Crystal record: Ba2NiSeO6 (Fm-3m)

This crystal was built from Ba2MgSeO6 (Fm-3m) by replacing Mg by Ni.

Method
We optimised the atoms and lattice with plane-wave PBEsol in our DFT code, keeping the symmetry. For comparison we relaxed it with the machine-learned potential PET-OMat-S, r2SCAN (VASP) and the hybrid HSE06 (our DFT code).

Computing times, on virtual CPUs of a shared AMD EPYC server
Method | k-points | One run
PBEsol (our DFT code) | 7×7×7 | 26 s on 1 CPU
r2SCAN (VASP) | 7×7×7 | not given
HSE06 (our DFT code) | 7×7×7 | 83 s on 8 CPUs
HSE06 (VASP) | 6×6×6 | not given
PET-OMat-S | n/a | under 1 s on 1 CPU
PBEsol+DMFT (w2dynamics) | 12×12×12 | not given
One run is the wall time to compute the 10-atom cell from scratch, at fixed geometry with those k-points, plus any analysis of its bands, orbitals and charges, which differs between methods. HSE06 (VASP) takes its exact exchange from every second k-point along each axis. DMFT's k-points and times are for primitive cells, which can have fewer atoms, and one run covers its bands and all the iterations of its loop.

PBEsol: This metal's phonons change too much with the k-mesh or smearing to give. The density of states is a broadened average over interpolated bands, and can be 20% or more from the value at the Fermi level itself. Bulk Ba2NiSeO6 was computed with parallel spins. At its relaxed geometry under PBEsol, the lower of two antiparallel starts ends about 45 meV per magnetic atom lower, so the moment, gap and stability given are not the ground state's.

Structure
data_Ba2NiSeO6
_symmetry_space_group_name_H-M 'Fm-3m'
_symmetry_Int_Tables_number 225
_cell_length_a 7.898
_cell_length_b 7.898
_cell_length_c 7.898
_cell_angle_alpha 90
_cell_angle_beta 90
_cell_angle_gamma 90
loop_
_atom_site_label
_atom_site_fract_x
_atom_site_fract_y
_atom_site_fract_z
O1 0 0 0.2627
Ni1 0 0 0
Se1 0 0 0.5
Ba1 0.25 0.25 0.25

Stability
At 0 K, PBEsol finds no imaginary vibration at the zone centre, though GAM in the program VASP finds it unstable in this magnetic order.

Properties
Property | PBEsol | PET-OMat-S | r2SCAN | HSE06
Band gap (eV) | 0.00 | n/a | 0.68 | n/a
Formation energy (eV/atom) | −1.652 | n/a | −1.860 | −1.746
Spin moment per atom (μB) | 0.20 | n/a | 0.20 | 0.20
Volume per atom (Å³) | 12.31 | 13.09 | 12.54 | 12.45
Bulk modulus (GPa) | 138 | 124 | n/a | 136
Density of states at E_F (states/eV per atom) | 0.50 | n/a | n/a | n/a

It has no band gap in PBEsol, and the states at the Fermi level are mainly Ni d and O p. Dynamical mean-field theory (PBEsol+DMFT in w2dynamics; U = 8.9 eV and J = 0.93 eV on Ni d; a static U of 8 eV on O p and 3 eV on Se p) describes the paramagnet at 600 K. Such results depend on U and J, and a gap is typically 0.6 eV off. The paramagnet is an insulator, whose states are 53% Ni d just below the gap and 0% just above. It has a gap of about 1.1 eV and unscreened d moments of up to 1.8 μB.